Relaxed structures: ZrTi2TaN4

In ZrTi2TaN4, one Zr atom in 4 was replaced by Sn or Pb. All runs used one cell of 32 atoms, in which the atoms and the lattice relaxed.

ZrTi2TaN4 (P2/m), relaxed in r2SCAN+SOC:
{"group": "P2/m", "cell": {"a": 5.345, "b": 3.088, "c": 5.35, "beta": 109.35}, "sites": [["N", "2m", 0.2599, 0, 0.7461], ["N", "2n", 0.2643, 0.5, 0.2617], ["Ta", "1f", 0, 0.5, 0.5], ["Ti", "1e", 0.5, 0.5, 0], ["Ti", "1g", 0.5, 0, 0.5], ["Zr", "1a", 0, 0, 0]]}

Sn substituting for Zr in ZrTi2TaN4 (P2/m), 1 in 4, relaxed in r2SCAN:
{"group": "C2/m", "cell": {"a": 12.439, "b": 6.168, "c": 8.74, "beta": 90.04}, "sites": [["N", "4i", 0.004, 0, 0.7511], ["N", "4i", 0.0063, 0.5, 0.2573], ["N", "4i", 0.2395, 0, 0.2419], ["N", "4i", 0.2479, 0, 0.7568], ["N", "8j", 0.1178, 0.2448, 0.4983], ["N", "8j", 0.1284, 0.2425, 0.9993], ["Sn", "2a", 0, 0, 0], ["Ta", "8j", 0.128, 0.2698, 0.7465], ["Ti", "2c", 0, 0, 0.5], ["Ti", "2d", 0, 0.5, 0.5], ["Ti", "4i", 0.2493, 0.5, 0.9993], ["Ti", "8j", 0.127, 0.2551, 0.2543], ["Zr", "2b", 0, 0.5, 0], ["Zr", "4i", 0.2475, 0.5, 0.5006]]}

Sn substituting for Zr in ZrTi2TaN4 (P2/m), 1 in 4, relaxed in PBEsol:
{"group": "C2/m", "cell": {"a": 12.348, "b": 6.138, "c": 8.691, "beta": 90.24}, "sites": [["N", "4i", 0.0036, 0, 0.7496], ["N", "4i", 0.0047, 0.5, 0.2575], ["N", "4i", 0.2408, 0, 0.2425], ["N", "4i", 0.2484, 0, 0.7567], ["N", "8j", 0.1178, 0.2456, 0.4977], ["N", "8j", 0.1294, 0.2437, 0.9996], ["Sn", "2a", 0, 0, 0], ["Ta", "8j", 0.128, 0.2656, 0.7466], ["Ti", "2c", 0, 0, 0.5], ["Ti", "2d", 0, 0.5, 0.5], ["Ti", "4i", 0.2492, 0.5, 0.9996], ["Ti", "8j", 0.1269, 0.2562, 0.2537], ["Zr", "2b", 0, 0.5, 0], ["Zr", "4i", 0.2479, 0.5, 0.5005]]}

Sn substituting for Zr in ZrTi2TaN4 (P2/m), 1 in 4, relaxed in r2SCAN+SOC:
{"group": "C2/m", "cell": {"a": 12.44, "b": 6.166, "c": 8.741, "beta": 90.03}, "sites": [["N", "4i", 0.0041, 0, 0.7512], ["N", "4i", 0.0064, 0.5, 0.2573], ["N", "4i", 0.2397, 0, 0.242], ["N", "4i", 0.2478, 0, 0.7568], ["N", "8j", 0.1178, 0.2446, 0.4984], ["N", "8j", 0.1284, 0.2424, 0.9992], ["Sn", "2a", 0, 0, 0], ["Ta", "8j", 0.1279, 0.2698, 0.7465], ["Ti", "2c", 0, 0, 0.5], ["Ti", "2d", 0, 0.5, 0.5], ["Ti", "4i", 0.2492, 0.5, 0.9994], ["Ti", "8j", 0.127, 0.255, 0.2543], ["Zr", "2b", 0, 0.5, 0], ["Zr", "4i", 0.2474, 0.5, 0.5006]]}

Pb substituting for Zr in ZrTi2TaN4 (P2/m), 1 in 4, relaxed in r2SCAN:
{"group": "C2/m", "cell": {"a": 12.522, "b": 6.219, "c": 8.807, "beta": 90.29}, "sites": [["N", "4i", 0.0047, 0.5, 0.2571], ["N", "4i", 0.0067, 0, 0.7313], ["N", "4i", 0.2384, 0, 0.2406], ["N", "4i", 0.2472, 0, 0.7552], ["N", "8j", 0.1185, 0.2464, 0.4969], ["N", "8j", 0.1376, 0.2686, 0.9963], ["Pb", "2a", 0, 0, 0], ["Ta", "8j", 0.1285, 0.2687, 0.7452], ["Ti", "2c", 0, 0, 0.5], ["Ti", "2d", 0, 0.5, 0.5], ["Ti", "4i", 0.2463, 0, 0.0018], ["Ti", "8j", 0.1271, 0.2575, 0.2546], ["Zr", "2b", 0, 0.5, 0], ["Zr", "4i", 0.2486, 0.5, 0.5025]]}

Pb substituting for Zr in ZrTi2TaN4 (P2/m), 1 in 4, relaxed in PBEsol:
{"group": "C2/m", "cell": {"a": 12.417, "b": 6.187, "c": 8.745, "beta": 90.42}, "sites": [["N", "4i", 0.0039, 0.5, 0.2573], ["N", "4i", 0.006, 0, 0.7325], ["N", "4i", 0.2401, 0, 0.2418], ["N", "4i", 0.2475, 0, 0.7557], ["N", "8j", 0.1184, 0.2469, 0.497], ["N", "8j", 0.1374, 0.2682, 0.9974], ["Pb", "2a", 0, 0, 0], ["Ta", "8j", 0.1282, 0.2654, 0.7458], ["Ti", "2c", 0, 0, 0.5], ["Ti", "2d", 0, 0.5, 0.5], ["Ti", "4i", 0.2454, 0, 0.0003], ["Ti", "8j", 0.1269, 0.2576, 0.254], ["Zr", "2b", 0, 0.5, 0], ["Zr", "4i", 0.2487, 0.5, 0.501]]}

Pb substituting for Zr in ZrTi2TaN4 (P2/m), 1 in 4, relaxed in r2SCAN+SOC:
{"group": "C2/m", "cell": {"a": 12.516, "b": 6.218, "c": 8.803, "beta": 90.27}, "sites": [["N", "4i", 0.0049, 0.5, 0.2571], ["N", "4i", 0.0066, 0, 0.7315], ["N", "4i", 0.2384, 0, 0.2407], ["N", "4i", 0.247, 0, 0.7553], ["N", "8j", 0.1185, 0.2463, 0.497], ["N", "8j", 0.1376, 0.2689, 0.9965], ["Pb", "2a", 0, 0, 0], ["Ta", "8j", 0.1284, 0.2691, 0.7452], ["Ti", "2c", 0, 0, 0.5], ["Ti", "2d", 0, 0.5, 0.5], ["Ti", "4i", 0.246, 0, 0.0019], ["Ti", "8j", 0.127, 0.257, 0.2547], ["Zr", "2b", 0, 0.5, 0], ["Zr", "4i", 0.2485, 0.5, 0.5024]]}
